Relaxed structures: Pb2ZrTiO6

One point defect at a time was put into Pb2ZrTiO6: O vacancy (next to 1 Zr); Ti interstitial. The perfect cell has 30 atoms. Its lattice was held, and the atoms relaxed.

A neutral O vacancy (next to 1 Zr) in Pb2ZrTiO6 (Pm), 30-atom cell, relaxed in PBEsol (VASP):
29
Lattice="4.0119 0 4.2638 0 7.9408 0 -8.0238 0 4.2638" pbc="T T T"
Ti -2.057 0 1.611
Zr -2.065 3.97 1.872
O -0.2 0 2.048
O 1.838 1.899 2.031
O -0.045 3.97 1.95
O 1.838 6.042 2.031
O -2.123 1.884 2.105
O -2.123 6.057 2.105
O -4.032 0 2.162
O -4.066 3.97 2.388
Pb -0.088 1.79 3.651
Pb -0.088 6.15 3.651
Pb -3.991 1.858 3.755
Pb -3.991 6.083 3.755
O 1.79 0 4.082
Pb -7.544 2.07 4.122
O -1.899 3.97 4.074
O 1.773 3.97 4.134
Pb -7.544 5.87 4.122
O -5.992 0 4.327
O -1.983 0 4.333
Zr -1.98 3.97 6.012
Ti -1.991 0 6.104
Ti -5.791 0 6.188
O -3.984 0 6.339
Zr -5.968 3.97 6.424
O -3.983 3.97 6.359
O -1.958 1.915 6.456
O -1.958 6.025 6.456

A neutral Ti interstitial in Pb2ZrTiO6 (Pm), 30-atom cell, spin-polarized, relaxed in PBEsol (VASP):
31
Lattice="4.0119 0 4.2638 0 7.9408 0 -8.0238 0 4.2638" pbc="T T T"
O 0.013 3.909 1.538
O -2.007 1.85 1.723
O -2.007 5.967 1.723
Ti -1.892 7.879 1.946
Zr -1.939 3.909 2
O 0.056 7.879 1.966
O -4.006 3.909 2.243
Zr 1.983 3.909 2.219
Ti 2.035 7.879 2.246
O -6.088 7.879 3.691
Ti -4.185 7.879 3.69
O -2.172 7.879 3.889
O -1.55 3.909 4.025
O 2.156 7.879 4.031
O 1.486 3.909 4.148
O -5.926 3.909 4.16
Pb -7.804 1.86 4.394
Pb 0.01 1.897 4.364
Pb -3.952 2.473 4.387
Pb -3.952 5.344 4.387
Pb 0.01 5.921 4.364
Pb -7.804 5.957 4.394
O -4.154 7.879 5.813
O -2.047 1.889 5.965
O -2.047 5.929 5.965
Ti -2.18 7.879 5.96
O -0.063 7.879 6.034
O -6.041 1.863 6.109
O -6.041 5.955 6.109
Zr -2.052 3.909 6.34
O -4.065 3.909 6.945
